Relaxed structures: Ba3ZnN2O

In Ba3ZnN2O, every N atom was replaced by P or As. Each began in the structure of Ba3ZnN2O, and the atoms and the lattice relaxed within its symmetry.

Ba3ZnN2O (P4/mmm), relaxed in HSE06 (VASP):
{"group": "P4/mmm", "cell": {"a": 4.098, "c": 9.19}, "sites": [["Ba", "1a", 0, 0, 0], ["Ba", "2h", 0.5, 0.5, 0.2794], ["N", "2g", 0, 0, 0.3001], ["O", "1c", 0.5, 0.5, 0], ["Zn", "1b", 0, 0, 0.5]]}

Ba3ZnN2O (P4/mmm), relaxed in PBEsol (Quantum ESPRESSO):
{"group": "P4/mmm", "cell": {"a": 4.068, "c": 9.122}, "sites": [["Ba", "1a", 0, 0, 0], ["Ba", "2h", 0.5, 0.5, 0.2823], ["N", "2g", 0, 0, 0.3], ["O", "1c", 0.5, 0.5, 0], ["Zn", "1b", 0, 0, 0.5]]}

Ba3ZnN2O (P4/mmm), relaxed in MS-B86bl (VASP):
{"group": "P4/mmm", "cell": {"a": 4.139, "c": 9.19}, "sites": [["Ba", "1a", 0, 0, 0], ["Ba", "2h", 0.5, 0.5, 0.2813], ["N", "2g", 0, 0, 0.2998], ["O", "1c", 0.5, 0.5, 0], ["Zn", "1b", 0, 0, 0.5]]}

Ba3ZnN2O (P4/mmm), relaxed in optB88-vdW (SIESTA):
{"group": "P4/mmm", "cell": {"a": 4.1, "c": 9.278}, "sites": [["Ba", "1a", 0, 0, 0], ["Ba", "2h", 0.5, 0.5, 0.2823], ["N", "2g", 0, 0, 0.2995], ["O", "1c", 0.5, 0.5, 0], ["Zn", "1b", 0, 0, 0.5]]}

Ba3ZnP2O (P4/mmm), unstable to distortion according to a learned potential, relaxed in HSE06 (VASP):
{"group": "P4/mmm", "cell": {"a": 4.575, "c": 10.454}, "sites": [["Ba", "1a", 0, 0, 0], ["Ba", "2h", 0.5, 0.5, 0.2472], ["O", "1c", 0.5, 0.5, 0], ["P", "2g", 0, 0, 0.2889], ["Zn", "1b", 0, 0, 0.5]]}

Ba3ZnP2O (P4/mmm), unstable to distortion according to a learned potential, relaxed in PBEsol (Quantum ESPRESSO):
{"group": "P4/mmm", "cell": {"a": 4.515, "c": 10.371}, "sites": [["Ba", "1a", 0, 0, 0], ["Ba", "2h", 0.5, 0.5, 0.2507], ["O", "1c", 0.5, 0.5, 0], ["P", "2g", 0, 0, 0.2893], ["Zn", "1b", 0, 0, 0.5]]}

Ba3ZnP2O (P4/mmm), unstable to distortion according to a learned potential, relaxed in r2SCAN (VASP):
{"group": "P4/mmm", "cell": {"a": 4.578, "c": 10.434}, "sites": [["Ba", "1a", 0, 0, 0], ["Ba", "2h", 0.5, 0.5, 0.2503], ["O", "1c", 0.5, 0.5, 0], ["P", "2g", 0, 0, 0.2905], ["Zn", "1b", 0, 0, 0.5]]}

Ba3ZnP2O (P4/mmm), unstable to distortion according to a learned potential, relaxed in MS-B86bl (VASP):
{"group": "P4/mmm", "cell": {"a": 4.633, "c": 10.457}, "sites": [["Ba", "1a", 0, 0, 0], ["Ba", "2h", 0.5, 0.5, 0.2484], ["O", "1c", 0.5, 0.5, 0], ["P", "2g", 0, 0, 0.2894], ["Zn", "1b", 0, 0, 0.5]]}

Ba3ZnP2O (P4/mmm), unstable to distortion according to a learned potential, relaxed in optB88-vdW (SIESTA):
{"group": "P4/mmm", "cell": {"a": 4.537, "c": 10.549}, "sites": [["Ba", "1a", 0, 0, 0], ["Ba", "2h", 0.5, 0.5, 0.2508], ["O", "1c", 0.5, 0.5, 0], ["P", "2g", 0, 0, 0.2889], ["Zn", "1b", 0, 0, 0.5]]}

Ba3ZnAs2O (P4/mmm), unstable to distortion according to a learned potential, relaxed in PBEsol (Quantum ESPRESSO):
{"group": "P4/mmm", "cell": {"a": 4.609, "c": 10.64}, "sites": [["As", "2g", 0, 0, 0.2857], ["Ba", "1a", 0, 0, 0], ["Ba", "2h", 0.5, 0.5, 0.2426], ["O", "1c", 0.5, 0.5, 0], ["Zn", "1b", 0, 0, 0.5]]}

Ba3ZnAs2O (P4/mmm), unstable to distortion according to a learned potential, relaxed in MS-B86bl (VASP):
{"group": "P4/mmm", "cell": {"a": 4.729, "c": 10.695}, "sites": [["As", "2g", 0, 0, 0.2857], ["Ba", "1a", 0, 0, 0], ["Ba", "2h", 0.5, 0.5, 0.2407], ["O", "1c", 0.5, 0.5, 0], ["Zn", "1b", 0, 0, 0.5]]}

Ba3ZnAs2O (P4/mmm), unstable to distortion according to a learned potential, relaxed in optB88-vdW (SIESTA):
{"group": "P4/mmm", "cell": {"a": 4.623, "c": 10.812}, "sites": [["As", "2g", 0, 0, 0.2854], ["Ba", "1a", 0, 0, 0], ["Ba", "2h", 0.5, 0.5, 0.243], ["O", "1c", 0.5, 0.5, 0], ["Zn", "1b", 0, 0, 0.5]]}
